Relaxed structures: LaBN2

Biaxial strain was applied to LaBN2 in the (010) plane. Positive strain is tensile. The atoms and the rest of the lattice relaxed, so that the only stress is the imposed one.

LaBN2 (P-1), -3% biaxial strain in the (010) plane, relaxed in PBEsol (VASP):
{"group": "P-1", "cell": {"a": 6.355, "b": 6.897, "c": 7.523, "alpha": 105.23, "beta": 90.61, "gamma": 114.02}, "sites": [["B", "2i", 0.1043, 0.7918, 0.6717], ["B", "2i", 0.1043, 0.7767, 0.9856], ["B", "2i", 0.2676, 0.4292, 0.228], ["La", "2i", 0.0517, 0.3428, 0.7038], ["La", "2i", 0.4493, 0.2081, 0.9374], ["La", "2i", 0.4628, 0.218, 0.4219], ["N", "2i", 0.1422, 0.3719, 0.3834], ["N", "2i", 0.1446, 0.3719, 0.043], ["N", "2i", 0.2331, 0.9533, 0.5804], ["N", "2i", 0.2348, 0.9201, 0.1617], ["N", "2i", 0.2395, 0.7811, 0.8271], ["N", "2i", 0.4814, 0.4744, 0.7476]]}

LaBN2 (P-1), -1.5% biaxial strain in the (010) plane, relaxed in PBEsol (VASP):
{"group": "P-1", "cell": {"a": 6.453, "b": 6.856, "c": 7.639, "alpha": 105.6, "beta": 90.61, "gamma": 114.76}, "sites": [["B", "2i", 0.1028, 0.7909, 0.6718], ["B", "2i", 0.1032, 0.7767, 0.9858], ["B", "2i", 0.2673, 0.426, 0.2271], ["La", "2i", 0.054, 0.3383, 0.7026], ["La", "2i", 0.4553, 0.2115, 0.938], ["La", "2i", 0.4669, 0.2191, 0.422], ["N", "2i", 0.1439, 0.372, 0.3821], ["N", "2i", 0.1461, 0.3684, 0.0432], ["N", "2i", 0.2337, 0.9521, 0.5801], ["N", "2i", 0.2344, 0.7816, 0.8274], ["N", "2i", 0.2376, 0.9173, 0.1612], ["N", "2i", 0.483, 0.4778, 0.7481]]}

LaBN2 (P-1), +1.5% biaxial strain in the (010) plane, relaxed in PBEsol (VASP):
{"group": "P-1", "cell": {"a": 6.65, "b": 6.815, "c": 7.872, "alpha": 106.27, "beta": 90.61, "gamma": 116.51}, "sites": [["B", "2i", 0.1, 0.7888, 0.672], ["B", "2i", 0.1003, 0.7769, 0.9853], ["B", "2i", 0.2681, 0.4181, 0.2252], ["La", "2i", 0.0581, 0.33, 0.7008], ["La", "2i", 0.4652, 0.2172, 0.9388], ["La", "2i", 0.474, 0.2209, 0.4224], ["N", "2i", 0.1477, 0.3695, 0.3786], ["N", "2i", 0.1493, 0.3594, 0.0438], ["N", "2i", 0.2246, 0.7813, 0.8276], ["N", "2i", 0.2357, 0.9477, 0.5791], ["N", "2i", 0.241, 0.9112, 0.159], ["N", "2i", 0.4844, 0.484, 0.7488]]}

LaBN2 (P-1), +3% biaxial strain in the (010) plane, relaxed in PBEsol (VASP):
{"group": "P-1", "cell": {"a": 6.748, "b": 6.805, "c": 7.988, "alpha": 106.57, "beta": 90.61, "gamma": 117.5}, "sites": [["B", "2i", 0.0978, 0.7878, 0.672], ["B", "2i", 0.0983, 0.777, 0.9844], ["B", "2i", 0.2694, 0.413, 0.2241], ["La", "2i", 0.0606, 0.3247, 0.7005], ["La", "2i", 0.4697, 0.2194, 0.939], ["La", "2i", 0.4774, 0.2217, 0.4227], ["N", "2i", 0.1506, 0.3659, 0.3764], ["N", "2i", 0.1512, 0.3537, 0.0442], ["N", "2i", 0.219, 0.7795, 0.8267], ["N", "2i", 0.2364, 0.9454, 0.5787], ["N", "2i", 0.2419, 0.9081, 0.1569], ["N", "2i", 0.484, 0.4869, 0.7492]]}

LaBN2 (P-1), +3% biaxial strain in the (010) plane, other dimensions held, relaxed in PBEsol (VASP):
{"group": "P-1", "cell": {"a": 6.748, "b": 6.882, "c": 7.988, "alpha": 106.31, "beta": 90.61, "gamma": 116.17}, "sites": [["B", "2i", 0.0997, 0.7788, 0.9865], ["B", "2i", 0.101, 0.79, 0.6728], ["B", "2i", 0.2653, 0.4135, 0.2241], ["La", "2i", 0.0572, 0.3359, 0.7015], ["La", "2i", 0.4677, 0.2155, 0.4211], ["La", "2i", 0.4678, 0.2194, 0.9383], ["N", "2i", 0.1442, 0.3643, 0.3751], ["N", "2i", 0.1471, 0.3536, 0.0439], ["N", "2i", 0.223, 0.7874, 0.8304], ["N", "2i", 0.2356, 0.9392, 0.575], ["N", "2i", 0.2382, 0.9029, 0.1597], ["N", "2i", 0.4893, 0.4879, 0.7496]]}
